Hf2V2CN3 (C2/m)

The starting structure is that of HfN (Fm-3m), with 1/2 of the Hf replaced by V and 1/4 of the N replaced by C in one ordered arrangement.

Structure relaxed by PBEsol in a DFT program. Relaxed separately: the machine-learned potential PET-MAD-S 1.6.

Computing times, on virtual CPUs of a shared Intel Xeon (Granite Rapids) server
Method | k-points | One run
PBEsol | 14×14×8 | 63 s on 6 CPUs
r2SCAN | 14×14×8 | 2.8 min on 2 CPUs
PET-MAD-S 1.6 | n/a | under 1 s on 1 CPU
One run is the wall time to compute the 8-atom cell from scratch, at fixed geometry with those k-points, plus any analysis of its bands, orbitals and charges, which differs between methods.

The density of states is a broadened average over interpolated bands, and can be 20% or more from the value at the Fermi level itself. The formation energy's elemental references include diamond-cubic C.

The crystal is monoclinic (C2/m). Its primitive cell in POSCAR format:
Hf2V2CN3
1.0
5.1059 -1.5364 0.0461
5.1059 1.5364 0.0461
-0.8813 0 5.1938
C N V Hf
1 3 2 2
Direct
0 0 0
0.7433 0.7433 0.2684
0.5 0.5 0.5
0.2567 0.2567 0.7316
0.1162 0.1162 0.3449
0.8838 0.8838 0.6551
0.6273 0.6273 0.858
0.3727 0.3727 0.142

Property | PBEsol | PET-MAD-S 1.6
Formation energy (eV/atom) | −1.265 | −1.358
Volume per atom (Å³) | 10.20 | 10.37
Bulk modulus (GPa) | 271 | 270
Density of states at E_F (states/eV per atom) | 0.49 | n/a
Shear modulus (GPa) | 158 | 137
Debye temperature from elasticity (K) | 594 | 555
Highest phonon at Γ (cm⁻¹) | 734 | 713

It has no band gap in PBEsol, and the states at the Fermi level are mainly V d.

At 0 K, PBEsol finds no imaginary vibration at the zone centre, though PET-MAD-S 1.6 finds it unstable, with imaginary vibration in a supercell of 64 atoms (down to 107i cm⁻¹).